Relaxed structures: Ba2N

Hydrostatic pressure was applied to Ba2N. The atoms and the lattice relaxed at each pressure.

Ba2N (R-3m), relaxed in PBE (VASP):
{"group": "R-3m", "cell": {"a": 4.024, "c": 22.735}, "sites": [["Ba", "6c", 0, 0, 0.2677], ["N", "3a", 0, 0, 0]]}

Ba2N (R-3m), relaxed in rSCAN (VASP):
{"group": "R-3m", "cell": {"a": 4.009, "c": 22.942}, "sites": [["Ba", "6c", 0, 0, 0.2686], ["N", "3a", 0, 0, 0]]}

Ba2N (R-3m), at 0.5 GPa, relaxed in PBE (VASP):
{"group": "R-3m", "cell": {"a": 3.998, "c": 22.457}, "sites": [["Ba", "6c", 0, 0, 0.2669], ["N", "3a", 0, 0, 0]]}

Ba2N (R-3m), at 1 GPa, relaxed in PBE (VASP):
{"group": "R-3m", "cell": {"a": 3.973, "c": 22.205}, "sites": [["Ba", "6c", 0, 0, 0.2662], ["N", "3a", 0, 0, 0]]}

Ba2N (R-3m), at 2 GPa, relaxed in PBE (VASP):
{"group": "R-3m", "cell": {"a": 3.928, "c": 21.782}, "sites": [["Ba", "6c", 0, 0, 0.2649], ["N", "3a", 0, 0, 0]]}

Ba2N (R-3m), at 2 GPa, relaxed in rSCAN (VASP):
{"group": "R-3m", "cell": {"a": 3.917, "c": 22.069}, "sites": [["Ba", "6c", 0, 0, 0.2659], ["N", "3a", 0, 0, 0]]}
